Crystal record: Ba2Au3Zn4Ge (P-4m2)

The starting structure is a calculated one from the Alexandria database (agm004511081).

Method
The geometry is from r2SCAN (our DFT code, 500 eV cutoff) under symmetry constraints. Values from PBEsol (our DFT code), the machine-learned potential PET-OMAD-S and the hybrid HSEsol (our DFT code) follow a separate relaxation.

Computing times, on virtual CPUs of a shared AMD EPYC server
Method | k-points | One run
r2SCAN (our DFT code) | 7×7×3 | 76 s on 1 CPU
r2SCAN (VASP) | 7×7×3 | not given
PBEsol (our DFT code) | 7×7×3 | 50 s on 1 CPU
LAK (VASP) | 7×7×3 | not given
HSEsol (our DFT code) | 7×7×3 | 59 s on 6 CPUs
HSE06 (our DFT code) | 7×7×3 | 60 s on 6 CPUs
PET-OMAD-S | n/a | under 1 s on 1 CPU
One run is the wall time to compute the 10-atom cell from scratch, at fixed geometry with those k-points, plus any analysis of its bands, orbitals and charges, which differs between methods.

HSEsol tends to make a metal's bands too wide and its moments too large, so a GGA is often nearer to measurement. HSEsol is HSE06's screened hybrid on PBEsol in place of PBE. The density of states is a broadened average over interpolated bands, and can be 20% or more from the value at the Fermi level itself. The k-mesh alone can make changes of about 3% in the density of states, so its trend here is hardly resolved.

Structure
data_Ba2Au3Zn4Ge
_symmetry_space_group_name_H-M 'P-4m2'
_symmetry_Int_Tables_number 115
_cell_length_a 4.61
_cell_length_b 4.61
_cell_length_c 10.562
_cell_angle_alpha 90
_cell_angle_beta 90
_cell_angle_gamma 90
loop_
_atom_site_label
_atom_site_fract_x
_atom_site_fract_y
_atom_site_fract_z
Zn1 0.5 0.5 0.5
Zn2 0 0 0.5
Zn3 0 0.5 0.1248
Ge1 0.5 0.5 0
Ba1 0.5 0 0.2456
Au1 0 0 0
Au2 0 0.5 0.3765

Properties
Method | Formation energy (eV/atom) | Bulk modulus (GPa) | Density of states within 0.4 eV of E_F (states/eV per atom)
r2SCAN | −0.494 | n/a | 0.43
PBEsol | −0.448 | 66 | 0.47
PET-OMAD-S | −0.437 | 63 | n/a
HSEsol | n/a | 66 | 0.37

Stability
At 0 K, PBEsol finds no imaginary vibration at the zone centre.